Relaxed structures: SO2Cl2

In SO2Cl2, every S atom was replaced by Se or Te. Each began in the structure of SO2Cl2, and the atoms and the lattice relaxed within its symmetry.

SO2Cl2 (Fdd2), relaxed in r2SCAN+D3(BJ) (VASP):
{"group": "Fdd2", "cell": {"a": 10.031, "b": 14.564, "c": 5.661}, "sites": [["Cl", "16b", 0.1094, 0.2056, 0.4756], ["O", "16b", 0.0515, 0.0774, 0.8798], ["S", "8a", 0, 0, 0.0013]]}

SO2Cl2 (Fdd2), relaxed in rev-vdW-DF2 (VASP):
{"group": "Fdd2", "cell": {"a": 10.069, "b": 14.565, "c": 5.738}, "sites": [["Cl", "16b", 0.108, 0.2052, 0.4755], ["O", "16b", 0.0518, 0.0782, 0.8801], ["S", "8a", 0, 0, 0.0008]]}

SO2Cl2 (Fdd2), relaxed in HSE06+D3(BJ) (VASP):
{"group": "Fdd2", "cell": {"a": 10.226, "b": 14.871, "c": 5.521}, "sites": [["Cl", "16b", 0.1151, 0.205, 0.4787], ["O", "16b", 0.0524, 0.0744, 0.8767], ["S", "8a", 0, 0, 0.0011]]}

SO2Cl2 (Fdd2), relaxed in vdW-DF2 (SIESTA):
{"group": "Fdd2", "cell": {"a": 10.06, "b": 14.658, "c": 5.779}, "sites": [["Cl", "16b", 0.1004, 0.2053, 0.4822], ["O", "16b", 0.0521, 0.0811, 0.8751], ["S", "8a", 0, 0, 0.9975]]}

SeO2Cl2 (Fdd2), relaxed in r2SCAN+D3(BJ) (VASP):
{"group": "Fdd2", "cell": {"a": 10.189, "b": 14.564, "c": 6.042}, "sites": [["Cl", "16b", 0.1024, 0.2006, 0.4794], ["O", "16b", 0.06, 0.0865, 0.8745], ["Se", "8a", 0, 0, 0.0041]]}

SeO2Cl2 (Fdd2), relaxed in rev-vdW-DF2 (VASP):
{"group": "Fdd2", "cell": {"a": 10.217, "b": 14.49, "c": 6.134}, "sites": [["Cl", "16b", 0.0999, 0.3006, 0.0205], ["O", "16b", 0.0611, 0.4121, 0.6254], ["Se", "8a", 0, 0, 0.9962]]}

SeO2Cl2 (Fdd2), relaxed in HSE06+D3(BJ) (VASP):
{"group": "Fdd2", "cell": {"a": 10.441, "b": 14.672, "c": 5.974}, "sites": [["Cl", "16b", 0.1099, 0.1994, 0.4806], ["O", "16b", 0.0608, 0.0841, 0.8733], ["Se", "8a", 0, 0, 0.0043]]}

SeO2Cl2 (Fdd2), relaxed in vdW-DF2 (SIESTA):
{"group": "Fdd2", "cell": {"a": 10.427, "b": 14.409, "c": 6.217}, "sites": [["Cl", "16b", 0.0877, 0.3034, 0.0117], ["O", "16b", 0.0622, 0.4077, 0.6331], ["Se", "8a", 0, 0, 0.9985]]}

TeO2Cl2 (Fdd2), unstable to distortion according to a learned potential, relaxed in r2SCAN+D3(BJ) (VASP):
{"group": "Fdd2", "cell": {"a": 10.621, "b": 13.932, "c": 6.505}, "sites": [["Cl", "16b", 0.1017, 0.1917, 0.4774], ["O", "16b", 0.0693, 0.1007, 0.8771], ["Te", "8a", 0, 0, 0.003]]}

TeO2Cl2 (Fdd2), unstable to distortion according to a learned potential, relaxed in rev-vdW-DF2 (VASP):
{"group": "Fdd2", "cell": {"a": 10.763, "b": 13.822, "c": 6.537}, "sites": [["Cl", "16b", 0.1021, 0.1895, 0.4795], ["O", "16b", 0.0708, 0.1022, 0.8754], ["Te", "8a", 0, 0, 0.0023]]}

TeO2Cl2 (Fdd2), unstable to distortion according to a learned potential, relaxed in HSE06+D3(BJ) (VASP):
{"group": "Fdd2", "cell": {"a": 10.796, "b": 13.837, "c": 6.465}, "sites": [["Cl", "16b", 0.1074, 0.1905, 0.4781], ["O", "16b", 0.0693, 0.0997, 0.8765], ["Te", "8a", 0, 0, 0.0029]]}
